Computed properties of TaV2SnS8 (P2/m)

The starting structure is that of SnS2 (P-3m1), with 1/2 of the Sn replaced by V and 1/4 of the Sn replaced by Ta in one ordered arrangement.

How was it computed?
We optimised the atoms and lattice with plane-wave r2SCAN+D3(BJ) in VASP, keeping the symmetry. For comparison we relaxed it with rev-vdW-DF2 (VASP) and BEEF-vdW (VASP).

Computing times, on virtual CPUs of a shared Intel Xeon server
Method | k-points | One run
r2SCAN+D3(BJ) (VASP) | 5×9×3 | not given
rev-vdW-DF2 (VASP) | 5×9×3 | not given
BEEF-vdW (VASP) | 5×9×3 | not given
r2SCAN (VASP) | 5×9×3 | not given
HSE06+D3(BJ) (VASP) | 3×5×2 | not given
PBEsol+DMFT (w2dynamics) | 10×6×4 | 19 min on 8 CPUs
One run is the wall time to compute the 12-atom cell from scratch, at fixed geometry with those k-points, plus any analysis of its bands, orbitals and charges, which differs between methods. DMFT's k-points and times are for primitive cells, which can have fewer atoms, and one run covers its bands and all the iterations of its loop.

r2SCAN+D3(BJ) tends to overstate a metal's moments. The formation energy's elemental references include the S8 molecule. Optical values are for the mean permittivity over polarisations, from direct transitions, broadened by 0.1 eV or more, and lack excitons, local fields and phonons. They have a k-mesh of their own (8×12×4), which can leave them a few per cent off. Free electrons have Gaussian fillings of 0.2 eV here, and an assumed damping of 0.1 eV. In tests on known metals, the reflectance of orange or red light was typically 5 points off, but up to 30 in coloured ones such as copper and gold. Where d or f shells are partly filled, semilocal DFT can put their empty levels several eV too low, or make an insulator a metal, and the spectrum is then far off. BEEF-vdW is a GGA with nonlocal correlation for dispersion forces, fitted with surface chemistry in mind. The spins were started parallel, and another order may lie lower.

Where are the atoms?
The crystal is monoclinic (P2/m). Its primitive cell in extended XYZ format, in Å:
12
Lattice="6.0512 0 -0.0045 0 3.4256 0 -0.0077 0 11.494" pbc="T T T"
S 0.916 1.713 1.409
S 5.031 1.713 4.31
S 1.012 1.713 7.179
S 5.127 1.713 10.081
S 4.139 0 1.445
S 2.021 0 4.362
S 4.022 0 7.128
S 1.905 0 10.044
V 0 0 0
V 3.022 1.713 5.745
Sn 3.026 1.713 -0.002
Ta -0.004 0 5.747

What does the calculation predict?
Formation energy (eV/atom): r2SCAN+D3(BJ) gives −0.961, rev-vdW-DF2 gives −0.864, BEEF-vdW gives −0.768
Spin moment per atom (μB): r2SCAN+D3(BJ) gives 0.25, rev-vdW-DF2 gives 0.19, BEEF-vdW gives 0.22
Volume per atom (Å³): r2SCAN+D3(BJ) gives 19.85, rev-vdW-DF2 gives 19.46, BEEF-vdW gives 21.80
Reflectance at 589 nm (%): r2SCAN+D3(BJ) gives 32.6, rev-vdW-DF2 gives 36.3

It has no band gap in r2SCAN+D3(BJ), and the states at the Fermi level are mainly V d and S p. Dynamical mean-field theory (PBEsol+DMFT in w2dynamics; U = 4.9 eV and J = 0.64 eV on V d; a static U of 3 eV on S p) describes the paramagnet at 600 K. Such results depend on U and J, and some true Mott insulators stay metals. The paramagnet is a metal whose quasiparticles are damped, so its mass enhancement is rough. It has a mass enhancement of 2.4 and unscreened d moments of up to 1.6 μB.